Magnetic moments of YFe4Ge2 (Pnnm)

The starting structure is Materials Project mp-1207830.

VASP relaxed the atoms and the lattice in PBE, with PBE PAW potentials (Fe_pv, Ge_d, Y_sv), a 520 eV cutoff, Gaussian smearing of 0.1 eV and 4×4×7 k-points along the computed cell's own vectors. The spins are collinear and spin–orbit coupling is left out, so no moment has an orbital part. An atom's moment is the part within a sphere round it, so the atoms' moments needn't add up to the cell's. In a test, such moments on V to Ni lay typically 0.2 to 0.4 μB from measured ordered moments. In a test, a search of spin orders like the one below ended with antiparallel spins for three in four known antiferromagnets, and with parallel ones for seven in eight ferromagnets.

Computing times, on virtual CPUs of a shared server
Method | k-points | Work | Runs | Total CPU time
PBE (VASP) | 4×4×7 | 1 cell of 14 atoms, relaxed | 6 | 11 h
A total includes any relaxation, mostly from another method's geometry, and further runs for band edges, spin states, other properties or references, whose cells and meshes can differ.

The PBE formation energy is against the pure elements, each relaxed by the same method, and has no fitted corrections. In a test on known compounds, such values lay typically 0.05 eV per atom from measured enthalpies, and over 0.18 in one case of ten. It doesn't show whether the crystal is stable against other compounds.

The crystal is orthorhombic (Pnnm). Its 14-atom cell in POSCAR format:
YFe4Ge2
1.0
6.6314 0 0
0 7.6718 0
0 0 4.0809
Fe Ge Y
8 4 2
Direct
0.1425 0.6233 0
0.8575 0.3767 0
0.3575 0.1233 0.5
0.6425 0.8767 0.5
0.5608 0.1495 0
0.4392 0.8505 0
0.9392 0.6495 0.5
0.0608 0.3505 0.5
0.2515 0.3158 0
0.7485 0.6842 0
0.2485 0.8158 0.5
0.7515 0.1842 0.5
0 0 0
0.5 0.5 0.5

Spin moments in μB, in the same order of atoms:
PBE: 2.26 2.26 2.26 2.26 2.07 2.07 2.07 2.07 −0.07 −0.07 −0.07 −0.07 −0.14 −0.14

Net spin moment of the 14-atom cell: PBE gives 16.52 μB
Formation energy: PBE gives −0.325 eV/atom
Volume: PBE gives 14.83 Å³ per atom

In PBE the state given has parallel spins, and no gap or one of under 0.1 eV. Its spins started with sizes of 3 μB on Fe. The crystal was first relaxed from a start with parallel spins, and two other patterns of signs were then tried at that geometry. The first state is the one given. The nearest other had antiparallel spins that cancel, and lay 18 meV per atom of Fe above it. An order that wasn't tried may lie lower. The relaxation kept the symmetry of the atoms and their starting spins. Any distortions of under 0.02 Å were then averaged out.

The measured lattice constant c is 3.8603 Å at 2 K (Schobinger-Papamantellos et al., 2001), while PBE gives 4.081 Å. The measured lattice constant a is 7.2033 Å at 2 K (Schobinger-Papamantellos et al., 2001), while PBE gives 6.631 Å. The measured lattice constant b is 7.3877 Å at 2 K (Schobinger-Papamantellos et al., 2001), while PBE gives 7.672 Å. The measured ordered moment of Fe is 0.63 μB at 2 K (Schobinger-Papamantellos et al., 2001; it includes the orbital moment), while PBE gives 2.26 μB.